Mg2HgZn2S5 (R3m)

This crystal was derived from Mg2CdZn2S5 (R3m; itself made from ZnS by substitution) by replacing Cd by Hg.

We optimised the atoms and lattice with plane-wave PBEsol in VASP, keeping the symmetry. We then ran the hybrid HSEsol (our DFT code) and RPBE+SOC (our DFT code) on the result. For comparison we relaxed it with the machine-learned potential PET-MAD-S 1.6+D3(BJ).

Computing times, on virtual CPUs of a shared Intel Xeon (Granite Rapids) server
Method | k-points | One run
PBEsol (VASP) | 7×7×7 | not given
RPBE+SOC (our DFT code) | 7×7×7 | 3.7 min on 2 CPUs
r2SCAN (our DFT code) | 7×7×7 | 5 min on 2 CPUs
HSEsol (our DFT code) | 4×4×4 | 4.4 min on 2 CPUs
PET-MAD-S 1.6+D3(BJ) | n/a | under 1 s on 1 CPU
One run is the wall time to compute the 10-atom cell from scratch, at fixed geometry with those k-points, plus any analysis of its bands, orbitals and charges, which differs between methods.

The formation energy's elemental references include the S8 molecule.

Band gap (eV): PBEsol gives 1.03, HSEsol gives 2.02, RPBE+SOC gives 1.27
Formation energy (eV/atom): PBEsol gives −0.901, PET-MAD-S 1.6+D3(BJ) gives −1.141
Volume per atom (Å³): PBEsol gives 21.72, PET-MAD-S 1.6+D3(BJ) gives 21.69
Bulk modulus (GPa): PET-MAD-S 1.6+D3(BJ) gives 65
Harmonic-mean electron mass (m_e): PBEsol gives 0.172
Harmonic-mean hole mass (m_e): PBEsol gives 0.48

In PBEsol the gap is direct; the valence edge is mainly S p; the conduction edge is mainly S s, Zn s and Hg s.

At 0 K, PET-MAD-S 1.6+D3(BJ) finds no imaginary vibration in a supercell of 40 atoms.

The crystal is trigonal (R3m). Its primitive cell in extended XYZ format, in Å:
10
Lattice="1.9675 3.4078 0 -1.9675 3.4078 0 0 -2.2719 16.1961" pbc="T T T"
Mg 0 4.544 9.739
Mg 0 2.272 6.453
S 0 0 15.208
S 0 4.544 12.185
S 0 2.272 8.89
S 0 4.544 5.611
S 0 0 2.591
Zn 0 0 12.892
Zn 0 4.544 3.286
Hg 0 0 0.076

Mg has 4 S at 2.42 to 2.45 Å; Zn has 4 S at 2.32 to 2.38 Å; Hg has 4 S at 2.51 Å.